Relaxed structures: Ba3AlNbO7

One point defect at a time was put into Ba3AlNbO7: O vacancy (site 5 of 5); Ba interstitial; Li interstitial. The perfect cell has 24 atoms. Its lattice was held, and the atoms relaxed.

A neutral O vacancy (site 5 of 5) in Ba3AlNbO7 (I4mm), 24-atom cell, relaxed in PBEsol (VASP):
23
Lattice="3.9799 3.9799 0 -3.9799 3.9799 0 1.9899 1.9899 10.9342" pbc="T T T"
Ba 1.99 1.99 0.259
Ba 1.99 5.97 0.272
O 0.001 1.993 2.066
O -1.987 3.981 2.066
O 1.987 3.978 2.066
O -0.001 5.967 2.066
Al 0 3.98 2.271
Al 3.98 3.98 2.271
Ba 1.99 1.99 3.896
Ba 1.99 5.97 3.953
O 0 3.98 4.143
O 3.98 3.98 4.14
Ba 0 3.98 6.762
Ba 3.98 3.98 6.761
O 1.99 5.97 6.813
O 1.99 3.947 8.753
O -0.033 5.97 8.753
Nb 1.99 5.97 8.844
O 4.013 5.97 8.753
O 1.99 7.993 8.753
Nb 1.99 1.99 9.043
O 1.99 5.97 10.758
O 1.99 1.99 10.903

A neutral Ba interstitial in Ba3AlNbO7 (I4mm), 24-atom cell, relaxed in PBEsol (VASP):
25
Lattice="3.9799 3.9799 0 -3.9799 3.9799 0 1.9899 1.9899 10.9342" pbc="T T T"
O 0.067 3.945 0.059
O 3.913 4.015 0.059
Ba -1.979 5.958 0.123
Ba 1.979 5.981 0.123
O -1.99 3.98 1.822
O 0 5.97 1.929
O 0 1.99 1.954
Al 0.118 3.97 1.976
O 1.99 3.98 2.046
Al 3.862 3.989 1.976
Ba -1.986 5.653 3.581
Ba 1.986 6.286 3.581
O -0.003 3.986 3.944
O 0.003 7.954 3.944
Ba 1.99 3.98 5.337
O -1.974 5.968 6.934
O 1.974 5.972 6.934
Ba -0.283 3.982 7.215
Ba 0.283 7.958 7.215
O 1.99 3.98 8.908
O 3.98 5.97 8.943
Nb 1.985 2.033 9.049
Nb 1.995 5.927 9.049
O 0 5.97 9.005
O 1.99 7.96 9.072

A neutral Li interstitial in Ba3AlNbO7 (I4mm), 24-atom cell, spin-polarized, relaxed in PBEsol (VASP):
25
Lattice="3.9799 3.9799 0 -3.9799 3.9799 0 1.9899 1.9899 10.9342" pbc="T T T"
Ba 1.896 1.904 0.045
Ba 1.738 6.051 0.12
Li 3.117 4 1.272
O 1.6 4.099 2.029
O 0.046 6.618 2.136
O 0.056 1.736 2.188
O -1.627 4.107 2.173
Al 0.027 3.572 2.448
Al 0.705 8.106 2.737
Ba 2.059 5.755 4.119
Ba -1.621 6.139 4.106
O 0.082 3.781 4.256
O 0.43 8.069 4.452
O -1.971 5.971 6.747
O 1.926 5.925 6.768
Ba -0.055 3.926 6.85
Ba 0.028 7.953 6.932
O 1.947 3.961 8.707
Nb 1.937 1.991 8.758
O -0.056 5.941 8.787
Nb 1.934 5.923 8.845
O 3.924 5.956 8.766
O 1.94 7.938 8.82
O 1.93 2.089 10.67
O 1.886 5.845 10.749
